Computed properties of B2Al3P2As3 (Imm2)

B2Al3P2As3 was derived from Ga2Al3P2As3 (Imm2; itself made from AlAs by substitution) by replacing Ga by B.

Structure relaxed by PBEsol in the program VASP. Also run on that structure: the hybrid HSE06 (VASP). Relaxed separately: the machine-learned potential PET-MAD-S 1.6.

Computing times, on virtual CPUs of a shared server
Method | k-points | One run
PBEsol (VASP) | 7×7×7 | 2.6 min on 1 CPU
revTPSS (VASP) | 7×7×7 | 2 min on 6 CPUs
HSE06 (VASP) | 4×4×4 | 4.9 min on 8 CPUs
PET-MAD-S 1.6 | n/a | under 1 s on 1 CPU
One run is the wall time to compute the 10-atom cell from scratch, at fixed geometry with those k-points, plus any analysis of its bands, orbitals and charges, which differs between methods.

The formation energy's elemental references include orthorhombic P.

Property | Method and value
Band gap (eV) | PBEsol gives 0.31, HSE06 gives 1.11
Formation energy (eV/atom) | PBEsol gives −0.137, PET-MAD-S 1.6 gives −0.251
Volume per atom (Å³) | PBEsol gives 18.00, PET-MAD-S 1.6 gives 18.12
Bulk modulus (GPa) | PBEsol gives 97, PET-MAD-S 1.6 gives 91

In PBEsol the gap is nearly direct; the valence edge is mainly As p; the conduction edge is mainly B p and P s.

At 0 K, PBEsol finds no imaginary vibration at the zone centre.

data_B2Al3P2As3
_symmetry_space_group_name_H-M 'Imm2'
_symmetry_Int_Tables_number 44
_cell_length_a 3.643
_cell_length_b 3.644
_cell_length_c 27.118
_cell_angle_alpha 90
_cell_angle_beta 90
_cell_angle_gamma 90
loop_
_atom_site_label
_atom_site_fract_x
_atom_site_fract_y
_atom_site_fract_z
Al1 0 0 0.4096
Al2 0 0 0.796
Al3 0 0 0.5958
P1 0.5 0 0.4637
P2 0.5 0 0.0418
B1 0 0 0.0028
B2 0 0 0.1958
As1 0 0.5 0.3528
As2 0.5 0 0.238
As3 0 0.5 0.1537